Relaxed structures: TaMoSe4

Hydrostatic pressure was applied to TaMoSe4. The atoms and the lattice relaxed at each pressure.

TaMoSe4 (P2/m), at 0.5 GPa, relaxed in rev-vdW-DF2 (VASP):
{"group": "P2/m", "cell": {"a": 5.854, "b": 3.39, "c": 6.286, "beta": 90.25}, "sites": [["Mo", "1a", 0, 0, 0], ["Se", "2m", 0.3308, 0, 0.7304], ["Se", "2n", 0.1638, 0.5, 0.2654], ["Ta", "1e", 0.5, 0.5, 0]]}

TaMoSe4 (P2/m), at 1 GPa, relaxed in rev-vdW-DF2 (VASP):
{"group": "P2/m", "cell": {"a": 5.843, "b": 3.385, "c": 6.239, "beta": 90.25}, "sites": [["Mo", "1a", 0, 0, 0], ["Se", "2m", 0.3307, 0, 0.7283], ["Se", "2n", 0.1638, 0.5, 0.2675], ["Ta", "1e", 0.5, 0.5, 0]]}

TaMoSe4 (P2/m), at 1.5 GPa, relaxed in rev-vdW-DF2 (VASP):
{"group": "P2/m", "cell": {"a": 5.834, "b": 3.379, "c": 6.199, "beta": 90.25}, "sites": [["Mo", "1a", 0, 0, 0], ["Se", "2m", 0.3307, 0, 0.7265], ["Se", "2n", 0.1638, 0.5, 0.2693], ["Ta", "1e", 0.5, 0.5, 0]]}
